Relaxed structures: Ti2TaAl3

In Ti2TaAl3, every Al atom was replaced by Si, Cu or Ge. Each began in the structure of Ti2TaAl3, and the atoms and the lattice relaxed within its symmetry.

Ti2TaAl3 (Pmmm), relaxed in LDA (VASP):
{"group": "Pmmm", "cell": {"a": 2.789, "b": 4.025, "c": 8.326}, "sites": [["Al", "1a", 0, 0, 0], ["Al", "2q", 0, 0, 0.3318], ["Ta", "1h", 0.5, 0.5, 0.5], ["Ti", "2t", 0.5, 0.5, 0.1675]]}

Ti2TaAl3 (Pmmm), relaxed in r2SCAN (our DFT code):
{"group": "Pmmm", "cell": {"a": 2.823, "b": 4.074, "c": 8.451}, "sites": [["Al", "1a", 0, 0, 0], ["Al", "2q", 0, 0, 0.3328], ["Ta", "1h", 0.5, 0.5, 0.5], ["Ti", "2t", 0.5, 0.5, 0.168]]}

Ti2TaAl3 (Pmmm), relaxed in r2SCAN-L (VASP):
{"group": "Pmmm", "cell": {"a": 2.822, "b": 4.063, "c": 8.439}, "sites": [["Al", "1a", 0, 0, 0], ["Al", "2q", 0, 0, 0.3322], ["Ta", "1h", 0.5, 0.5, 0.5], ["Ti", "2t", 0.5, 0.5, 0.1676]]}

Ti2TaAl3 (Pmmm), relaxed in HSE06 (our DFT code):
{"group": "Pmmm", "cell": {"a": 2.815, "b": 4.073, "c": 8.475}, "sites": [["Al", "1a", 0, 0, 0], ["Al", "2q", 0, 0, 0.3332], ["Ta", "1h", 0.5, 0.5, 0.5], ["Ti", "2t", 0.5, 0.5, 0.1679]]}

Ti2TaAl3 (Pmmm), relaxed in HSE12s (our DFT code):
{"group": "Pmmm", "cell": {"a": 2.811, "b": 4.084, "c": 8.462}, "sites": [["Al", "1a", 0, 0, 0], ["Al", "2q", 0, 0, 0.3333], ["Ta", "1h", 0.5, 0.5, 0.5], ["Ti", "2t", 0.5, 0.5, 0.1678]]}

Ti2TaSi3 (Pmmm), unstable to distortion according to a learned potential, relaxed in r2SCAN (our DFT code):
{"group": "Pmmm", "cell": {"a": 2.781, "b": 3.791, "c": 8.336}, "sites": [["Si", "1a", 0, 0, 0], ["Si", "2q", 0, 0, 0.3265], ["Ta", "1h", 0.5, 0.5, 0.5], ["Ti", "2t", 0.5, 0.5, 0.1633]]}

Ti2TaSi3 (Pmmm), unstable to distortion according to a learned potential, relaxed in r2SCAN-L (VASP):
{"group": "Pmmm", "cell": {"a": 2.796, "b": 3.775, "c": 8.374}, "sites": [["Si", "1a", 0, 0, 0], ["Si", "2q", 0, 0, 0.3255], ["Ta", "1h", 0.5, 0.5, 0.5], ["Ti", "2t", 0.5, 0.5, 0.163]]}

Ti2TaSi3 (Pmmm), unstable to distortion according to a learned potential, relaxed in HSE06 (our DFT code):
{"group": "Pmmm", "cell": {"a": 2.784, "b": 3.782, "c": 8.337}, "sites": [["Si", "1a", 0, 0, 0], ["Si", "2q", 0, 0, 0.3261], ["Ta", "1h", 0.5, 0.5, 0.5], ["Ti", "2t", 0.5, 0.5, 0.1632]]}

Ti2TaSi3 (Pmmm), unstable to distortion according to a learned potential, relaxed in HSE12s (our DFT code):
{"group": "Pmmm", "cell": {"a": 2.781, "b": 3.784, "c": 8.317}, "sites": [["Si", "1a", 0, 0, 0], ["Si", "2q", 0, 0, 0.3262], ["Ta", "1h", 0.5, 0.5, 0.5], ["Ti", "2t", 0.5, 0.5, 0.1631]]}

Ti2TaCu3 (Pmmm), relaxed in LDA (VASP):
{"group": "Pmmm", "cell": {"a": 2.664, "b": 3.815, "c": 7.983}, "sites": [["Cu", "1a", 0, 0, 0], ["Cu", "2q", 0, 0, 0.3291], ["Ta", "1h", 0.5, 0.5, 0.5], ["Ti", "2t", 0.5, 0.5, 0.1644]]}

Ti2TaCu3 (Pmmm), relaxed in r2SCAN (our DFT code):
{"group": "Pmmm", "cell": {"a": 2.714, "b": 3.818, "c": 8.249}, "sites": [["Cu", "1a", 0, 0, 0], ["Cu", "2q", 0, 0, 0.3299], ["Ta", "1h", 0.5, 0.5, 0.5], ["Ti", "2t", 0.5, 0.5, 0.1658]]}

Ti2TaCu3 (Pmmm), relaxed in r2SCAN-L (VASP) (doubtful: it relaxed to a cell whose proportions differ from the given one's by over 8%):
{"group": "Pmmm", "cell": {"a": 2.877, "b": 3.782, "c": 7.99}, "sites": [["Cu", "1a", 0, 0, 0], ["Cu", "2q", 0, 0, 0.3295], ["Ta", "1h", 0.5, 0.5, 0.5], ["Ti", "2t", 0.5, 0.5, 0.1663]]}

Ti2TaCu3 (Pmmm), relaxed in HSE06 (our DFT code) (doubtful: it relaxed to a cell whose proportions differ from the given one's by over 8%):
{"group": "Pmmm", "cell": {"a": 2.629, "b": 3.82, "c": 8.692}, "sites": [["Cu", "1a", 0, 0, 0], ["Cu", "2q", 0, 0, 0.3321], ["Ta", "1h", 0.5, 0.5, 0.5], ["Ti", "2t", 0.5, 0.5, 0.1645]]}

Ti2TaCu3 (Pmmm), relaxed in HSE12s (our DFT code) (doubtful: it relaxed to a cell whose proportions differ from the given one's by over 8%):
{"group": "Pmmm", "cell": {"a": 2.631, "b": 3.848, "c": 8.669}, "sites": [["Cu", "1a", 0, 0, 0], ["Cu", "2q", 0, 0, 0.3323], ["Ta", "1h", 0.5, 0.5, 0.5], ["Ti", "2t", 0.5, 0.5, 0.1647]]}

Ti2TaGe3 (Pmmm), unstable to distortion according to a learned potential, relaxed in r2SCAN (our DFT code):
{"group": "Pmmm", "cell": {"a": 2.898, "b": 3.774, "c": 8.736}, "sites": [["Ge", "1a", 0, 0, 0], ["Ge", "2q", 0, 0, 0.3281], ["Ta", "1h", 0.5, 0.5, 0.5], ["Ti", "2t", 0.5, 0.5, 0.1642]]}

Ti2TaGe3 (Pmmm), unstable to distortion according to a learned potential, relaxed in r2SCAN-L (VASP):
{"group": "Pmmm", "cell": {"a": 2.921, "b": 3.754, "c": 8.784}, "sites": [["Ge", "1a", 0, 0, 0], ["Ge", "2q", 0, 0, 0.3274], ["Ta", "1h", 0.5, 0.5, 0.5], ["Ti", "2t", 0.5, 0.5, 0.1639]]}

Ti2TaGe3 (Pmmm), unstable to distortion according to a learned potential, relaxed in HSE06 (our DFT code):
{"group": "Pmmm", "cell": {"a": 2.919, "b": 3.769, "c": 8.658}, "sites": [["Ge", "1a", 0, 0, 0], ["Ge", "2q", 0, 0, 0.3284], ["Ta", "1h", 0.5, 0.5, 0.5], ["Ti", "2t", 0.5, 0.5, 0.1635]]}

Ti2TaGe3 (Pmmm), unstable to distortion according to a learned potential, relaxed in HSE12s (our DFT code):
{"group": "Pmmm", "cell": {"a": 2.913, "b": 3.78, "c": 8.637}, "sites": [["Ge", "1a", 0, 0, 0], ["Ge", "2q", 0, 0, 0.3288], ["Ta", "1h", 0.5, 0.5, 0.5], ["Ti", "2t", 0.5, 0.5, 0.1634]]}

Ti2TaCu3 (Pmmm), held on the lattice of Ti2TaAl3, relaxed in PBEsol (our DFT code):
{"group": "Pmmm", "cell": {"a": 2.811, "b": 4.055, "c": 8.399}, "sites": [["Cu", "1a", 0, 0, 0], ["Cu", "2q", 0, 0, 0.336], ["Ta", "1h", 0.5, 0.5, 0.5], ["Ti", "2t", 0.5, 0.5, 0.1686]]}

Ti2TaCu3 (Pmmm), held on the lattice of Ti2TaAl3, relaxed in r2SCAN (our DFT code):
{"group": "Pmmm", "cell": {"a": 2.823, "b": 4.074, "c": 8.45}, "sites": [["Cu", "1a", 0, 0, 0], ["Cu", "2q", 0, 0, 0.3359], ["Ta", "1h", 0.5, 0.5, 0.5], ["Ti", "2t", 0.5, 0.5, 0.1692]]}

Ti2TaCu3 (Pmmm), held on the lattice of Ti2TaAl3, relaxed in r2SCAN-L (VASP):
{"group": "Pmmm", "cell": {"a": 2.822, "b": 4.063, "c": 8.438}, "sites": [["Cu", "1a", 0, 0, 0], ["Cu", "2q", 0, 0, 0.3347], ["Ta", "1h", 0.5, 0.5, 0.5], ["Ti", "2t", 0.5, 0.5, 0.1685]]}

Ti2TaCu3 (Pmmm), held on the lattice of Ti2TaAl3, relaxed in HSE06 (our DFT code):
{"group": "Pmmm", "cell": {"a": 2.814, "b": 4.075, "c": 8.473}, "sites": [["Cu", "1a", 0, 0, 0], ["Cu", "2q", 0, 0, 0.3345], ["Ta", "1h", 0.5, 0.5, 0.5], ["Ti", "2t", 0.5, 0.5, 0.1676]]}

Ti2TaCu3 (Pmmm), held on the lattice of Ti2TaAl3, relaxed in HSE12s (our DFT code):
{"group": "Pmmm", "cell": {"a": 2.81, "b": 4.085, "c": 8.46}, "sites": [["Cu", "1a", 0, 0, 0], ["Cu", "2q", 0, 0, 0.3347], ["Ta", "1h", 0.5, 0.5, 0.5], ["Ti", "2t", 0.5, 0.5, 0.1669]]}
